Relaxed structures: InAl9Sb10

One point defect at a time was put into InAl9Sb10: Al vacancy (site 3 of 9); In-on-Al antisite (site 4 of 9). The perfect cell has 40 atoms. Its lattice was held, and the atoms relaxed.

A neutral Al vacancy (site 3 of 9) in InAl9Sb10 (P1), 40-atom cell, relaxed in r2SCAN:
39
Lattice="0.5381 4.4016 -7.5886 -0.5389 4.4035 7.5896 17.9488 -2.2028 0.0071" pbc="T T T"
Sb 11.949 2.115 -5.557
Al 14.63 2.163 -5.339
Sb 4.879 4.409 -4.818
Al 7.552 4.412 -4.544
Sb 15.442 4.389 -4.018
Sb 8.305 2.208 -3.2
Al 10.985 2.2 -3.037
Sb 0.922 4.404 -2.482
In 3.736 4.413 -2.269
Sb 11.764 -0.024 -1.726
Sb 11.717 4.378 -1.625
Al 14.437 -0.014 -1.527
Al 14.395 4.386 -1.524
Sb 4.694 2.239 -0.818
Sb 4.685 6.591 -0.82
Al 7.384 2.279 -0.678
Al 7.37 6.567 -0.689
Sb 15.221 2.191 -0.19
Sb 15.227 6.585 -0.193
Al 17.902 2.196 0.02
Al 17.91 6.597 0.017
Sb 8.082 0.015 0.582
Sb 8.352 4.436 0.64
Al 10.745 -0.001 0.766
Sb 0.792 2.2 1.323
Sb 0.796 6.598 1.322
Al 3.489 2.212 1.536
Al 3.492 6.608 1.537
Sb 11.428 2.296 1.999
Al 14.092 2.202 2.252
Sb 4.371 4.41 2.764
Al 7.064 4.414 3.005
Sb 14.941 4.384 3.581
Al 17.593 0.004 3.773
Al 17.618 4.392 3.776
Sb 7.776 2.213 4.383
Al 10.459 2.161 4.528
Sb 0.429 4.399 5.112
In 3.266 4.415 5.337

A neutral Al vacancy (site 3 of 9) in InAl9Sb10 (P1), 40-atom cell, relaxed in PBEsol:
39
Lattice="0.5433 4.3899 -7.5558 -0.544 4.3912 7.5565 17.8884 -2.1966 -0.0094" pbc="T T T"
Sb 11.857 2.013 -5.609
Al 14.544 2.136 -5.35
Sb 4.87 4.401 -4.795
Al 7.539 4.408 -4.521
Sb 15.338 4.369 -4.031
Sb 8.297 2.209 -3.183
Al 10.977 2.216 -3.049
Sb 0.909 4.395 -2.476
In 3.716 4.402 -2.259
Sb 11.713 -0.021 -1.733
Al 14.38 -0.018 -1.54
Sb 11.624 4.369 -1.533
Al 14.309 4.37 -1.535
Sb 4.7 2.243 -0.81
Sb 4.696 6.565 -0.813
Al 7.39 2.305 -0.658
Al 7.38 6.53 -0.668
Sb 15.155 2.186 -0.209
Sb 15.167 6.558 -0.216
Al 17.831 2.189 0.004
Al 17.847 6.577 -0.005
Sb 8.069 0.023 0.579
Sb 8.489 4.433 0.657
Al 10.733 -0.002 0.776
Sb 0.777 2.193 1.319
Sb 0.791 6.578 1.313
Al 3.47 2.209 1.531
Al 3.481 6.589 1.531
Sb 11.333 2.377 1.923
Al 13.997 2.2 2.214
Sb 4.378 4.4 2.749
Al 7.07 4.41 2.967
Sb 14.876 4.364 3.541
Al 17.491 0.005 3.734
Al 17.553 4.374 3.741
Sb 7.761 2.217 4.366
Al 10.44 2.138 4.49
Sb 0.436 4.378 5.085
In 3.275 4.401 5.317

A neutral In-on-Al antisite (site 4 of 9) in InAl9Sb10 (P1), 40-atom cell, relaxed in r2SCAN:
40
Lattice="0.5381 4.4016 -7.5886 -0.5389 4.4035 7.5896 17.9488 -2.2028 0.0071" pbc="T T T"
Al 18.421 2.202 -7.568
Sb 12.048 2.201 -5.491
Al 14.705 2.2 -5.302
Sb 4.877 4.401 -4.831
Al 7.538 4.401 -4.563
Sb 15.509 4.399 -3.997
Sb 8.351 2.278 -3.174
Al 11.013 2.213 -3.017
Sb 0.937 4.402 -2.477
In 3.738 4.403 -2.282
Sb 11.791 0 -1.707
Sb 11.844 4.399 -1.705
Al 14.461 0.002 -1.514
Al 14.499 4.398 -1.513
Sb 4.646 2.205 -0.846
Sb 4.644 6.601 -0.844
Al 7.299 2.198 -0.732
Al 7.299 6.605 -0.733
Sb 15.252 2.195 -0.173
Sb 15.224 6.608 -0.173
Al 17.918 2.197 0.024
Sb 8.146 4.401 0.488
Sb 8.093 -0.001 0.578
Al 10.751 0 0.766
Al 10.784 4.401 0.754
Sb 0.784 2.19 1.316
Sb 0.773 6.614 1.317
Al 3.456 2.184 1.512
Al 3.449 6.622 1.512
Sb 11.517 2.199 2.096
Al 14.176 2.199 2.283
Sb 4.202 4.404 2.753
In 6.989 4.402 3.026
Sb 14.957 4.402 3.598
Al 17.63 -0.002 3.775
Al 17.62 4.403 3.779
Sb 7.816 2.123 4.415
Al 10.481 2.188 4.572
Sb 0.373 4.404 5.119
In 3.17 4.404 5.335

A neutral In-on-Al antisite (site 4 of 9) in InAl9Sb10 (P1), 40-atom cell, relaxed in PBEsol:
40
Lattice="0.5433 4.3899 -7.5558 -0.544 4.3912 7.5565 17.8884 -2.1966 -0.0094" pbc="T T T"
Al 18.363 2.196 -7.549
Sb 12.01 2.195 -5.477
Al 14.659 2.194 -5.29
Sb 4.864 4.389 -4.812
Al 7.517 4.39 -4.552
Sb 15.463 4.388 -3.995
Sb 8.323 2.27 -3.171
Al 10.976 2.207 -3.013
Sb 0.938 4.39 -2.466
In 3.727 4.391 -2.275
Sb 11.753 0.001 -1.712
Sb 11.809 4.387 -1.71
Al 14.415 0.003 -1.522
Al 14.456 4.386 -1.52
Sb 4.629 2.2 -0.847
Sb 4.627 6.583 -0.846
Al 7.274 2.19 -0.737
Al 7.274 6.589 -0.738
Sb 15.201 2.189 -0.186
Sb 15.17 6.591 -0.186
Al 17.859 2.19 0.009
Sb 8.118 4.389 0.476
Sb 8.066 -0.001 0.566
Al 10.75 4.389 0.739
Al 10.716 0 0.751
Sb 0.781 2.183 1.31
Sb 0.769 6.596 1.311
Al 3.443 2.178 1.504
Al 3.434 6.604 1.504
Sb 11.474 2.193 2.077
Al 14.126 2.193 2.261
Sb 4.187 4.392 2.74
In 6.964 4.39 3.002
Sb 14.905 4.39 3.568
Al 17.57 -0.002 3.742
Al 17.56 4.391 3.746
Sb 7.784 2.119 4.385
Al 10.44 2.181 4.542
Sb 0.369 4.392 5.098
In 3.153 4.392 5.311
